Relaxed structures: Na2V3S6Te

Shear strain was applied to Na2V3S6Te between [0001] and [1-100]. The strain is the decrease of the right angle between them, in hundredths of a radian. Only the atoms relaxed in the strained cells.

Na2V3S6Te (P-62m), +1.12% shear strain between [0001] and [1-100], relaxed in r2SCAN (VASP):
{"group": "C2", "cell": {"a": 9.696, "b": 5.598, "c": 8.335, "beta": 90.64}, "sites": [["Na", "4c", 0.1666, 0.5001, 0.5], ["S", "4c", 0.0013, 0, 0.1683], ["S", "4c", 0.1649, 0.5002, 0.8265], ["S", "4c", 0.1684, 0.4998, 0.1735], ["Te", "2b", 0, 0, 0.5], ["V", "2a", 0, 0.339, 0], ["V", "4c", 0.1695, 0.8305, 0.0002]]}

Na2V3S6Te (P-62m), +1.12% shear strain between [0001] and [1-100], relaxed in PBEsol (VASP):
{"group": "C2", "cell": {"a": 9.549, "b": 5.513, "c": 8.306, "beta": 90.64}, "sites": [["Na", "4c", 0.1667, 0.5003, 0.5], ["S", "4c", 0.0014, 0.9999, 0.1699], ["S", "4c", 0.1649, 0.5002, 0.8258], ["S", "4c", 0.1685, 0.4997, 0.1742], ["Te", "2b", 0, 0.0001, 0.5], ["V", "2a", 0, 0.3377, 0], ["V", "4c", 0.1689, 0.831, 0.0002]]}

Na2V3S6Te (P-62m), +1.12% shear strain between [0001] and [1-100], relaxed in LDA (CP2K):
{"group": "C2", "cell": {"a": 9.458, "b": 5.461, "c": 8.251, "beta": 90.64}, "sites": [["Na", "4c", 0.1668, 0.4988, 0.5], ["S", "4c", 0.0014, 0.0003, 0.1695], ["S", "4c", 0.1649, 0.5006, 0.825], ["S", "4c", 0.1684, 0.5001, 0.175], ["Te", "2b", 0, 0.9996, 0.5], ["V", "2a", 0, 0.3384, 0], ["V", "4c", 0.1691, 0.8313, 0.0002]]}

Na2V3S6Te (P-62m), +2.25% shear strain between [0001] and [1-100], relaxed in r2SCAN (VASP):
{"group": "C2", "cell": {"a": 9.696, "b": 5.598, "c": 8.336, "beta": 91.29}, "sites": [["Na", "4c", 0.1667, 0.5001, 0.5], ["S", "4c", 0.0026, 0, 0.1683], ["S", "4c", 0.1632, 0.5004, 0.8265], ["S", "4c", 0.1701, 0.4996, 0.1735], ["Te", "2b", 0, 0.0001, 0.5], ["V", "2a", 0, 0.339, 0], ["V", "4c", 0.1695, 0.8304, 0.0004]]}

Na2V3S6Te (P-62m), +2.25% shear strain between [0001] and [1-100], relaxed in PBEsol (VASP):
{"group": "C2", "cell": {"a": 9.549, "b": 5.513, "c": 8.306, "beta": 91.29}, "sites": [["Na", "4c", 0.1666, 0.5005, 0.5], ["S", "4c", 0.0027, 0.9999, 0.1699], ["S", "4c", 0.1631, 0.5003, 0.8258], ["S", "4c", 0.1703, 0.4994, 0.1742], ["Te", "2b", 0, 0.0003, 0.5], ["V", "2a", 0, 0.3376, 0], ["V", "4c", 0.1689, 0.831, 0.0004]]}

Na2V3S6Te (P-62m), +2.25% shear strain between [0001] and [1-100], relaxed in LDA (CP2K):
{"group": "C2", "cell": {"a": 9.459, "b": 5.461, "c": 8.252, "beta": 91.29}, "sites": [["Na", "4c", 0.1657, 0.4982, 0.4998], ["S", "4c", 0.0027, 0.0004, 0.1695], ["S", "4c", 0.1631, 0.5009, 0.8249], ["S", "4c", 0.1702, 0.5001, 0.175], ["Te", "2b", 0, 0.9993, 0.5], ["V", "2a", 0, 0.3386, 0], ["V", "4c", 0.1691, 0.8315, 0.0004]]}

Na2V3S6Te (P-62m), +3.38% shear strain between [0001] and [1-100], relaxed in r2SCAN (VASP):
{"group": "C2", "cell": {"a": 9.697, "b": 5.598, "c": 8.336, "beta": 91.94}, "sites": [["Na", "4c", 0.1662, 0.4999, 0.4996], ["S", "4c", 0.0039, 0, 0.1685], ["S", "4c", 0.1614, 0.5006, 0.8263], ["S", "4c", 0.1718, 0.4994, 0.1735], ["Te", "2b", 0, 0, 0.5], ["V", "2a", 0, 0.339, 0], ["V", "4c", 0.1695, 0.8305, 0.0006]]}

Na2V3S6Te (P-62m), +3.38% shear strain between [0001] and [1-100], relaxed in PBEsol (VASP):
{"group": "C2", "cell": {"a": 9.55, "b": 5.513, "c": 8.307, "beta": 91.94}, "sites": [["Na", "4c", 0.1666, 0.5008, 0.5], ["S", "4c", 0.0041, 0.9998, 0.17], ["S", "4c", 0.1612, 0.5005, 0.8258], ["S", "4c", 0.1721, 0.499, 0.1742], ["Te", "2b", 0, 0.0004, 0.5], ["V", "2a", 0, 0.3376, 0], ["V", "4c", 0.1689, 0.8309, 0.0007]]}

Na2V3S6Te (P-62m), +3.38% shear strain between [0001] and [1-100], relaxed in LDA (CP2K):
{"group": "C2", "cell": {"a": 9.459, "b": 5.461, "c": 8.252, "beta": 91.94}, "sites": [["Na", "4c", 0.1655, 0.4998, 0.4999], ["S", "4c", 0.0041, 0.0001, 0.1695], ["S", "4c", 0.1613, 0.5007, 0.8249], ["S", "4c", 0.172, 0.4994, 0.175], ["Te", "2b", 0, 0, 0.5], ["V", "2a", 0, 0.3382, 0], ["V", "4c", 0.1691, 0.831, 0.0006]]}
